Relaxed structures: Mg2AuCu3

One point defect at a time was put into strained Mg2AuCu3: Cu vacancy; Au-on-Cu antisite; Mg-on-Au antisite. The perfect cell has 24 atoms. Its lattice was held, and the atoms relaxed.

Mg2AuCu3 (R-3m), under -0.75% of biaxial strain in the (0001) plane ({111} on the underlying cubic axes), relaxed in PBE (VASP):
{"group": "R-3m", "cell": {"a": 4.961, "c": 13.14}, "sites": [["Au", "3b", 0, 0, 0.5], ["Cu", "9e", 0, 0.5, 0], ["Mg", "6c", 0, 0, 0.1216]]}

A neutral Cu vacancy in Mg2AuCu3 (R-3m), under -0.75% of biaxial strain in the (0001) plane ({111} on the underlying cubic axes), 24-atom cell, relaxed in PBE (VASP):
{"group": "C2/m", "cell": {"a": 10.467, "b": 9.923, "c": 7.212, "beta": 94.22}, "sites": [["Au", "4g", 0, 0.256, 0], ["Au", "4i", 0.2432, 0.5, 0.4926], ["Cu", "2c", 0, 0, 0.5], ["Cu", "4e", 0.25, 0.25, 0], ["Cu", "8j", 0.1222, 0.1252, 0.7506], ["Cu", "8j", 0.1231, 0.3762, 0.7406], ["Mg", "4i", 0.1264, 0, 0.1237], ["Mg", "4i", 0.1324, 0.5, 0.1136], ["Mg", "8j", 0.1231, 0.25, 0.3779]]}

A neutral Au-on-Cu antisite in Mg2AuCu3 (R-3m), under -0.75% of biaxial strain in the (0001) plane ({111} on the underlying cubic axes), 24-atom cell, relaxed in PBE (VASP):
{"group": "C2/m", "cell": {"a": 10.467, "b": 9.923, "c": 7.212, "beta": 94.22}, "sites": [["Au", "2d", 0, 0.5, 0.5], ["Au", "4g", 0, 0.2553, 0], ["Au", "4i", 0.2395, 0, 0.4961], ["Cu", "2c", 0, 0, 0.5], ["Cu", "4e", 0.25, 0.25, 0], ["Cu", "8j", 0.1227, 0.1248, 0.7531], ["Cu", "8j", 0.1355, 0.3737, 0.7553], ["Mg", "4i", 0.1248, 0, 0.121], ["Mg", "4i", 0.1319, 0.5, 0.1204], ["Mg", "8j", 0.1217, 0.251, 0.3769]]}

A neutral Mg-on-Au antisite in Mg2AuCu3 (R-3m), under -0.75% of biaxial strain in the (0001) plane ({111} on the underlying cubic axes), 24-atom cell, relaxed in PBE (VASP):
{"group": "R-3m", "cell": {"a": 9.923, "c": 13.14}, "sites": [["Au", "9d", 0, 0.5, 0.5], ["Cu", "18f", 0, 0.2506, 0], ["Cu", "18h", 0.0832, 0.1665, 0.6628], ["Mg", "3b", 0, 0, 0.5], ["Mg", "6c", 0, 0, 0.1182], ["Mg", "18h", 0.0095, 0.5047, 0.8808]]}
